Crystal record: VCoCd2 (P4/mmm)

This crystal was modelled from VCuGa2 (P4/mmm) by replacing Ga by Cd, then replacing Cu by Co.

How was it computed?
r2SCAN: meta-GGA DFT (VASP), gave the structure
PBEsol: plane-wave DFT (VASP), relaxed for itself
MACE-MPA-0: machine-learned potential, relaxed for itself

Computing times, on virtual CPUs of a shared Intel Xeon server
Method | k-points | One run
r2SCAN (VASP) | 8×8×8 | not given
PBEsol (VASP) | 8×8×8 | not given
MACE-MPA-0 | n/a | under 1 s on 1 CPU
PBEsol+DMFT (w2dynamics) | 14×14×12 | 12 min on 8 CPUs
One run is the wall time to compute the 8-atom cell from scratch, at fixed geometry with those k-points, plus any analysis of its bands, orbitals and charges, which differs between methods. DMFT's k-points and times are for primitive cells, which can have fewer atoms, and one run covers its bands and all the iterations of its loop.

A machine-learned potential finds that this structure, once disturbed, distorts and gains at least 107 meV per atom. r2SCAN tends to overstate a metal's moments. Optical values are for the mean permittivity over polarisations, from direct transitions, broadened by 0.1 eV or more, and lack excitons, local fields and phonons. They have a k-mesh of their own (12×12×12), which can leave them a few per cent off. Free electrons have Gaussian fillings of 0.2 eV here, and an assumed damping of 0.1 eV. In tests on known metals, the reflectance of orange or red light was typically 5 points off, but up to 30 in coloured ones such as copper and gold. In tests on known crystals, the index and extinction at 193 nm were typically 0.1 off, and at times 0.6. Bulk VCoCd2 was computed with one antiparallel order, which can lower its symmetry. At its relaxed geometry under PBEsol, the parallel order ends within 15 meV per magnetic atom, so the true order is left open. That test may not hold for r2SCAN, which finds much larger moments.

Where are the atoms?
The crystal is tetragonal, P4/mmm (No. 123), with a = 3.981 Å, c = 4.249 Å. Its sites are V 1a (0, 0, 0); Co 1c (1/2, 1/2, 0); Cd 2e (0, 1/2, 1/2).

What is known of its stability?
At 0 K, MACE-MPA-0 finds it unstable, with imaginary vibration at the zone centre (down to 105i cm⁻¹). In r2SCAN it is unstable against its elements.

What does the calculation predict?
Property | r2SCAN | PBEsol | MACE-MPA-0
Formation energy (eV/atom) | 0.309 | 0.414 | 0.401
Spin moment per atom (μB) | 0.42 | 0.34 | n/a
Volume per atom (Å³) | 16.83 | 15.90 | 16.42
Reflectance at 589 nm (%) | 59.2 | 54.4 | n/a
Refractive index at 589 nm | 3.71 | 3.08 | n/a
Extinction coefficient at 193 nm | 2.09 | 2.09 | n/a
Bulk modulus (GPa) | n/a | n/a | 107

It has no band gap in r2SCAN, and the states at the Fermi level are mainly V d and Co d. Dynamical mean-field theory (PBEsol+DMFT in w2dynamics; U = 7.3 eV and J = 0.88 eV on Co d; U = 4.9 eV and J = 0.64 eV on V d) describes the paramagnet at 600 K. Such results depend on U and J. The paramagnet is a bad metal, in which d electrons of V scatter too strongly to form quasiparticles, so it has no mass enhancement. It has unscreened d moments of up to 3.4 μB.